FePbGeTaO6 (F-43m)

FePbGeTaO6 was built from ScPb2TaO6 (Fm-3m) by replacing Sc by Fe, then replacing 50% of the Pb by Ge in an ordered pattern.

We optimised the atoms and lattice with plane-wave PBE in VASP, keeping the symmetry. We then ran r2SCAN (VASP) on the result. For comparison we relaxed it with the machine-learned potential SevenNet-l3i5.

Computing times, on virtual CPUs of a shared server
Method | k-points | One run
PBE (VASP) | 7×7×7 | 2.6 min on 2 CPUs
r2SCAN (VASP) | 7×7×7 | 4.4 min on 2 CPUs
SevenNet-l3i5 | n/a | 1.3 s on 1 CPU
One run is the wall time to compute the 10-atom cell from scratch, at fixed geometry with those k-points, plus any analysis of its bands, orbitals and charges, which differs between methods.

A machine-learned potential finds that this structure, once disturbed, distorts and gains at least 117 meV per atom. Spin-orbit coupling is left out of the properties listed below, though the crystal holds Pb. The spins were started parallel, and another order may lie lower.

The crystal is cubic (F-43m). Its primitive cell in JSON:
{"lattice_angstrom": [[0.0, 3.94, 3.94], [3.94, 0.0, 3.94], [3.94, 3.94, 0.0]], "species": ["O", "O", "O", "O", "O", "O", "Fe", "Ta", "Ge", "Pb"], "fractional": [[0.2471, 0.2471, 0.7529], [0.7529, 0.7529, 0.2471], [0.7529, 0.2471, 0.7529], [0.2471, 0.7529, 0.2471], [0.2471, 0.7529, 0.7529], [0.7529, 0.2471, 0.2471], [0.0, 0.0, 0.0], [0.5, 0.5, 0.5], [0.25, 0.25, 0.25], [0.75, 0.75, 0.75]]}

Property | PBE | SevenNet-l3i5 | r2SCAN
Band gap (eV) | 0.00 | n/a | 0.94
Formation energy (eV/atom) | −1.541 | n/a | n/a
Spin moment per atom (μB) | 0.25 | n/a | 0.50
Volume per atom (Å³) | 12.23 | 12.73 | n/a

It has no band gap in PBE, and the states at the Fermi level are mainly Fe d.

At 0 K, SevenNet-l3i5 finds it unstable, with imaginary vibration at the zone centre (down to 247i cm⁻¹).